Computed properties of ZrMn2Pd9 (P4/mmm)

The starting structure is a calculated one from the Alexandria database (agm005885488).

How was it computed?
VASP relaxed the cell in PBEsol, with PBE PAW potentials (Mn_pv, Zr_sv, Pd), a 500 eV cutoff, Gaussian smearing of 0.1 eV. That geometry also served for r2SCAN (Quantum ESPRESSO). A copy was also relaxed with the machine-learned potential PET-OMat-S.

Computing times, on virtual CPUs of a shared Intel Xeon server
Method | k-points | One run
PBEsol (VASP) | 8×8×3 | not given
r2SCAN (Quantum ESPRESSO) | 8×8×3 | 18 min on 16 CPUs
OFR2 (VASP) | 8×8×3 | not given
PET-OMat-S | n/a | under 1 s on 1 CPU
PBEsol+DMFT (w2dynamics) | 10×10×4 | not given
One run is the wall time to compute the 12-atom cell from scratch, at fixed geometry with those k-points, plus any analysis of its bands, orbitals and charges, which differs between methods. DMFT's k-points and times are for primitive cells, which can have fewer atoms, and one run covers its bands and all the iterations of its loop.

The formation energy's elemental references include antiferromagnetic fcc Mn. The spins were started parallel, and another order may lie lower. The k-mesh alone can make changes of about 3% in the density of states, so its trend here is hardly resolved.

Where are the atoms?
The crystal is tetragonal (P4/mmm). Its primitive cell in POSCAR format:
ZrMn2Pd9
1.0
3.9043 0 0
0 0 -3.9043
0 11.6245 0
Mn Zr Pd
2 1 9
Direct
0 0 0.3393
0 0 0.6607
0 0 0
0.5 0.5 0
0 0.5 0.5
0.5 0 0.5
0.5 0.5 0.3355
0.5 0.5 0.6645
0 0.5 0.1715
0 0.5 0.8285
0.5 0 0.1715
0.5 0 0.8285

What does the calculation predict?
Method | Formation energy (eV/atom) | Spin moment per atom (μB) | Volume per atom (Å³) | Bulk modulus (GPa)
PBEsol | −0.416 | 0.71 | 14.77 | n/a
PET-OMat-S | −0.453 | n/a | 15.51 | 144
r2SCAN | n/a | 0.77 | n/a | n/a

It has no band gap in PBEsol, and the states at the Fermi level are mainly Pd d. Dynamical mean-field theory (PBEsol+DMFT in w2dynamics; U = 6 eV and J = 0.76 eV on Mn d; U = 5.1 eV and J = 0.7 eV on Pd d) describes the paramagnet at 600 K. Such results depend on U and J. The paramagnet is a metal whose carriers scatter off the localised d electrons of Mn, so no mass enhancement is given. It has unscreened d moments of up to 4.1 μB.

What is known of its stability?
At 0 K, PET-OMat-S finds no imaginary vibration in a supercell of 48 atoms.